Relaxed structures: LaTaO4

Films of LaTaO4 with (010) faces were cut to different thicknesses. Each has the bulk's composition, and bare surfaces. Indices refer to the conventional cell of the ordered crystal (C2/c). The in-plane lattice was held at the bulk's, and all atoms relaxed.

The (010) surface of LaTaO4 (C2/c), 5.7 Å film, relaxed in PBEsol:
12
Lattice="5.6071 -0.0003 0 -0.5474 5.0909 0 0 0 17.9844" pbc="T T F"
O 1.184 0.419 6.616
O 4.15 2.127 6.616
La 2.393 3.818 7.533
Ta -0.137 1.273 7.565
O 0.736 2.608 8.572
O 4.05 5.028 8.572
O 3.539 2.608 9.413
O 1.247 5.028 9.413
Ta 2.667 1.273 10.42
La -0.411 3.818 10.452
O 3.987 0.418 11.368
O 1.346 2.127 11.368

The (010) surface of LaTaO4 (C2/c), 11.4 Å film, relaxed in PBEsol:
24
Lattice="5.6071 -0.0003 0 -0.5474 5.0909 0 0 0 23.6722" pbc="T T F"
O 1.209 0.449 6.595
O 4.124 2.096 6.595
Ta -0.137 1.273 7.529
La 2.393 3.818 7.548
O 0.675 2.67 8.506
O 4.111 4.966 8.506
O 1.895 0.114 9.474
O 3.438 2.431 9.474
La -0.411 3.818 10.356
Ta 2.667 1.273 10.719
O 4.064 0.155 11.474
O 1.269 2.39 11.474
O 3.791 2.701 12.198
O 0.995 4.935 12.198
Ta 2.393 3.818 12.953
La -0.137 1.273 13.316
O 1.622 2.659 14.198
O 3.164 4.977 14.198
O 0.948 0.125 15.166
O 4.385 2.42 15.166
La 2.667 1.273 16.124
Ta -0.411 3.818 16.143
O 0.936 2.995 17.077
O 3.85 4.641 17.077

The (010) surface of LaTaO4 (C2/c), 17.1 Å film, relaxed in PBEsol:
36
Lattice="5.6071 -0.0003 0 -0.5474 5.0909 0 0 0 29.3601" pbc="T T F"
O 1.209 0.448 6.595
O 4.124 2.097 6.595
Ta -0.137 1.273 7.529
La 2.393 3.818 7.548
O 0.675 2.669 8.507
O 4.111 4.967 8.507
O 1.897 0.115 9.473
O 3.436 2.43 9.473
La -0.411 3.818 10.358
Ta 2.667 1.273 10.719
O 4.057 0.146 11.476
O 1.276 2.399 11.476
O 3.809 2.697 12.191
O 0.977 4.939 12.191
Ta 2.393 3.818 12.919
La -0.137 1.273 13.356
O 1.687 2.61 14.159
O 3.099 5.026 14.159
O 4.491 2.61 15.201
O 0.295 5.026 15.201
La 2.667 1.273 16.004
Ta -0.411 3.818 16.441
O 1.006 2.698 17.169
O 3.78 4.938 17.169
O 1.254 0.146 17.884
O 4.08 2.399 17.884
Ta -0.137 1.273 18.641
La 2.393 3.818 19.002
O 4.701 0.115 19.887
O 0.633 2.43 19.887
O 3.479 2.669 20.853
O 1.307 4.967 20.853
Ta 2.667 1.273 21.831
La -0.411 3.818 21.812
O 4.013 0.448 22.765
O 1.321 2.097 22.765
